Relaxed structures: Hf2ZrC2N

One point defect at a time was put into Hf2ZrC2N: N-on-C antisite; Zr-on-Hf antisite. The perfect cell has 24 atoms. Its lattice was held, and the atoms relaxed.

A neutral N-on-C antisite in Hf2ZrC2N (P-3m1), 24-atom cell, relaxed in r2SCAN:
{"group": "P3m1", "cell": {"a": 6.547, "c": 8.031}, "sites": [["C", "1b", "1/3", "2/3", 0.3256], ["C", "3d", 0.3328, 0.1664, 0.3245], ["C", "3d", 0.5, 0.0001, 0.6763], ["Hf", "1a", 0, 0, 0.1705], ["Hf", "1b", "1/3", "2/3", 0.8298], ["Hf", "3d", 0.0002, 0.5001, 0.1713], ["Hf", "3d", 0.3355, 0.1677, 0.8296], ["N", "1a", 0, 0, 0.6804], ["N", "1c", "2/3", "1/3", 0.9969], ["N", "3d", 0.1658, 0.3317, 0.9984], ["Zr", "1c", "2/3", "1/3", 0.4995], ["Zr", "3d", 0.1671, 0.3343, 0.499]]}

A neutral N-on-C antisite in Hf2ZrC2N (P-3m1), 24-atom cell, relaxed in PBEsol:
{"group": "P3m1", "cell": {"a": 6.502, "c": 7.971}, "sites": [["C", "1b", "1/3", "2/3", 0.3267], ["C", "3d", 0.3328, 0.1664, 0.3256], ["C", "3d", 0.5, 0, 0.675], ["Hf", "1a", 0, 0, 0.1697], ["Hf", "1b", "1/3", "2/3", 0.8307], ["Hf", "3d", 0.0002, 0.5001, 0.1703], ["Hf", "3d", 0.335, 0.1675, 0.8303], ["N", "1a", 0, 0, 0.6785], ["N", "1c", "2/3", "1/3", 0.9973], ["N", "3d", 0.1659, 0.3319, 0.9987], ["Zr", "1c", "2/3", "1/3", 0.4996], ["Zr", "3d", 0.1669, 0.3338, 0.4993]]}

A neutral Zr-on-Hf antisite in Hf2ZrC2N (P-3m1), 24-atom cell, relaxed in r2SCAN:
{"group": "P3m1", "cell": {"a": 6.547, "c": 8.031}, "sites": [["C", "1a", 0, 0, 0.324], ["C", "1c", "2/3", "1/3", 0.6757], ["C", "3d", 0.0003, 0.5001, 0.3242], ["C", "3d", 0.1675, 0.3351, 0.6747], ["Hf", "1c", "2/3", "1/3", 0.1701], ["Hf", "3d", 0.1668, 0.3335, 0.1703], ["Hf", "3d", 0.5001, 0.0003, 0.8299], ["N", "1b", "1/3", "2/3", 0.0001], ["N", "3d", 0.3365, 0.1683, 0.0012], ["Zr", "1a", 0, 0, 0.83], ["Zr", "1b", "1/3", "2/3", 0.4998], ["Zr", "3d", 0.3333, 0.1667, 0.4999]]}

A neutral Zr-on-Hf antisite in Hf2ZrC2N (P-3m1), 24-atom cell, relaxed in PBEsol:
{"group": "P3m1", "cell": {"a": 6.502, "c": 7.971}, "sites": [["C", "1a", 0, 0, 0.3251], ["C", "1c", "2/3", "1/3", 0.6746], ["C", "3d", 0.0003, 0.5001, 0.3252], ["C", "3d", 0.1674, 0.3348, 0.6737], ["Hf", "1c", "2/3", "1/3", 0.1695], ["Hf", "3d", 0.1667, 0.3335, 0.1694], ["Hf", "3d", 0.5001, 0.0002, 0.8307], ["N", "1b", "1/3", "2/3", 0], ["N", "3d", 0.3362, 0.1681, 0.001], ["Zr", "1a", 0, 0, 0.8308], ["Zr", "1b", "1/3", "2/3", 0.4997], ["Zr", "3d", 0.3333, 0.1667, 0.4999]]}
